Relaxed structures: Cu2NiSn

Biaxial strain was applied to Cu2NiSn in the (001) plane. Positive strain is tensile. Indices refer to the conventional cell of the ordered crystal (Amm2). On the hexagonal axes of the simpler crystal in which Ni and Cu aren't told apart, (001) is of the type {10-10}. The atoms and the rest of the lattice relaxed, so that the only stress is the imposed one.

Cu2NiSn (Amm2), -2% biaxial strain in the (001) plane, relaxed in PBEsol (VASP):
{"group": "Amm2", "cell": {"a": 4.167, "b": 5.321, "c": 9.437}, "sites": [["Cu", "2a", 0, 0, 0.8468], ["Cu", "2b", 0.5, 0, 0.1525], ["Cu", "4e", 0.5, 0.2348, 0.9217], ["Ni", "4d", 0, 0.2458, 0.0811], ["Sn", "2a", 0, 0, 0.3308], ["Sn", "2b", 0.5, 0, 0.6642]]}

Cu2NiSn (Amm2), -1% biaxial strain in the (001) plane, relaxed in PBEsol (VASP):
{"group": "Amm2", "cell": {"a": 4.21, "b": 5.376, "c": 9.321}, "sites": [["Cu", "2a", 0, 0, 0.8462], ["Cu", "2b", 0.5, 0, 0.1538], ["Cu", "4e", 0.5, 0.233, 0.9204], ["Ni", "4d", 0, 0.2457, 0.0821], ["Sn", "2a", 0, 0, 0.3325], ["Sn", "2b", 0.5, 0, 0.6624]]}

Cu2NiSn (Amm2), +1% biaxial strain in the (001) plane, relaxed in PBEsol (VASP):
{"group": "Amm2", "cell": {"a": 4.295, "b": 5.484, "c": 9.113}, "sites": [["Cu", "2a", 0, 0, 0.8461], ["Cu", "2b", 0.5, 0, 0.1556], ["Cu", "4e", 0.5, 0.2298, 0.9179], ["Ni", "4d", 0, 0.2467, 0.0842], ["Sn", "2a", 0, 0, 0.3352], ["Sn", "2b", 0.5, 0, 0.6589]]}

Cu2NiSn (Amm2), +2% biaxial strain in the (001) plane, relaxed in PBEsol (VASP):
{"group": "Amm2", "cell": {"a": 4.338, "b": 5.539, "c": 9.023}, "sites": [["Cu", "2a", 0, 0, 0.8465], ["Cu", "2b", 0.5, 0, 0.1562], ["Cu", "4e", 0.5, 0.2283, 0.9168], ["Ni", "4d", 0, 0.2474, 0.0852], ["Sn", "2a", 0, 0, 0.3361], ["Sn", "2b", 0.5, 0, 0.6573]]}

Cu2NiSn (Amm2), +2% biaxial strain in the (001) plane, other dimensions held, relaxed in PBEsol (VASP):
{"group": "Amm2", "cell": {"a": 4.338, "b": 5.539, "c": 9.213}, "sites": [["Cu", "2a", 0, 0, 0.8469], ["Cu", "2b", 0.5, 0, 0.1551], ["Cu", "4e", 0.5, 0.2285, 0.9184], ["Ni", "4d", 0, 0.2472, 0.0839], ["Sn", "2a", 0, 0, 0.3348], ["Sn", "2b", 0.5, 0, 0.6588]]}
